Relaxed structures: ZnAl2Te4

In ZnAl2Te4, every Zn atom was replaced by Cd or Hg. Each began in the structure of ZnAl2Te4, and the atoms and the lattice relaxed within its symmetry.

ZnAl2Te4 (P-42m), relaxed in r2SCAN (VASP):
{"group": "P-42m", "cell": {"a": 5.943, "c": 6.1}, "sites": [["Al", "2f", 0, 0.5, 0.5], ["Te", "4n", 0.2654, 0.2654, 0.2374], ["Zn", "1a", 0, 0, 0]]}

CdAl2Te4 (P-42m), relaxed in r2SCAN (VASP):
{"group": "P-42m", "cell": {"a": 6.002, "c": 6.394}, "sites": [["Al", "2f", 0, 0.5, 0.5], ["Cd", "1a", 0, 0, 0], ["Te", "4n", 0.2726, 0.2726, 0.2528]]}

HgAl2Te4 (P-42m), relaxed in r2SCAN (VASP):
{"group": "P-42m", "cell": {"a": 5.998, "c": 6.392}, "sites": [["Al", "2f", 0, 0.5, 0.5], ["Hg", "1a", 0, 0, 0], ["Te", "4n", 0.2742, 0.2742, 0.2526]]}

CdAl2Te4 (P-42m), held on the lattice of ZnAl2Te4, relaxed in r2SCAN (VASP):
{"group": "P-42m", "cell": {"a": 5.943, "c": 6.1}, "sites": [["Al", "2f", 0, 0.5, 0.5], ["Cd", "1a", 0, 0, 0], ["Te", "4n", 0.2772, 0.2772, 0.2449]]}
